Crystal record: CoNiAg2Cu4 (P4/mmm)

CoNiAg2Cu4 was modelled from NiAgCu2 (I4/mmm; itself made from Cu by substitution) by making a 1 + 1 superlattice of Ni and Co (001) planes.

Structure relaxed by PBEsol in our DFT code. Also run on that structure: r2SCAN (VASP). Relaxed separately: the machine-learned potential SevenNet-0.

Computing times, on virtual CPUs of a shared Intel Xeon (Granite Rapids) server
Method | k-points | One run
PBEsol (our DFT code) | 11×11×6 | 1.9 min on 4 CPUs
r2SCAN (VASP) | 11×11×6 | not given
SevenNet-0 | n/a | under 1 s on 1 CPU
One run is the wall time to compute the 8-atom cell from scratch, at fixed geometry with those k-points, plus any analysis of its bands, orbitals and charges, which differs between methods.

Bulk CoNiAg2Cu4 (1 + 1 superlattice) was computed with parallel spins. At its relaxed geometry under PBEsol, the lower of two antiparallel starts ends about 35 meV per magnetic atom lower, so the moment, gap and stability given are not the ground state's.

Method | Formation energy (eV/atom) | Spin moment per atom (μB) | Volume per atom (Å³) | Bulk modulus (GPa)
PBEsol | 0.220 | 0.19 | 12.46 | n/a
SevenNet-0 | 0.209 | n/a | 13.27 | 125
r2SCAN | n/a | 0.25 | n/a | n/a

It has no band gap in PBEsol.

At 0 K, SevenNet-0 finds no imaginary vibration in a supercell of 32 atoms. In PBEsol it is unstable against its elements.

The crystal is tetragonal (P4/mmm). Its primitive cell in JSON:
{"lattice_angstrom": [[3.7483, 0.0, 0.0], [0.0, 3.7483, 0.0], [0.0, 0.0, 7.0976]], "species": ["Co", "Ni", "Cu", "Cu", "Cu", "Cu", "Ag", "Ag"], "fractional": [[0.5, 0.5, 0.0], [0.0, 0.0, 0.5], [0.0, 0.5, 0.2503], [0.5, 0.0, 0.7497], [0.5, 0.0, 0.2503], [0.0, 0.5, 0.7497], [0.0, 0.0, 0.0], [0.5, 0.5, 0.5]]}